Relaxed structures: Pt2Y

One point defect at a time was put into Pt2Y: Y vacancy; Pt-on-Y antisite; N interstitial. The perfect cell has 24 atoms. Its lattice was held, and the atoms relaxed.

A neutral Y vacancy in Pt2Y (Fd-3m), 24-atom cell, relaxed in LDA (VASP):
{"group": "P-43m", "cell": {"a": 7.55}, "sites": [["Pt", "4e", 0.3769, 0.3769, 0.3769], ["Pt", "12i", 0.1295, 0.1295, 0.3809], ["Y", "3c", 0, 0.5, 0.5], ["Y", "4e", 0.2134, 0.2134, 0.7866]]}

A neutral Pt-on-Y antisite in Pt2Y (Fd-3m), 24-atom cell, relaxed in LDA (VASP):
{"group": "P-43m", "cell": {"a": 7.55}, "sites": [["Pt", "1a", 0, 0, 0], ["Pt", "4e", 0.377, 0.377, 0.377], ["Pt", "12i", 0.1286, 0.1286, 0.3786], ["Y", "3c", 0, 0.5, 0.5], ["Y", "4e", 0.2241, 0.2241, 0.7759]]}

A neutral N interstitial in Pt2Y (Fd-3m), 24-atom cell, relaxed in LDA (VASP):
25
Lattice="0 0 7.5502 7.5502 0 0 0 7.5502 0" pbc="T T T"
Pt 4.797 0.974 0.811
Pt 6.643 2.913 0.878
Pt 0.916 4.834 0.916
Pt 2.892 6.605 0.982
Y 5.747 5.693 1.759
Y 2.069 1.763 2.069
Pt 6.685 0.966 2.712
Pt 4.849 2.952 2.653
Pt 2.781 4.615 2.781
Pt 0.982 6.605 2.892
N 3.75 1.679 3.75
Y 7.528 3.766 3.754
Y 3.754 7.131 3.754
Pt 6.527 6.599 4.619
Pt 4.723 4.613 4.723
Pt 0.811 0.974 4.797
Pt 2.653 2.952 4.849
Y 5.434 1.765 5.434
Y 1.759 5.693 5.747
Pt 4.619 6.599 6.527
Pt 0.878 2.913 6.643
Pt 6.587 4.817 6.587
Pt 2.712 0.966 6.685
Y 7.527 0.181 7.527
Y 3.754 3.766 7.528
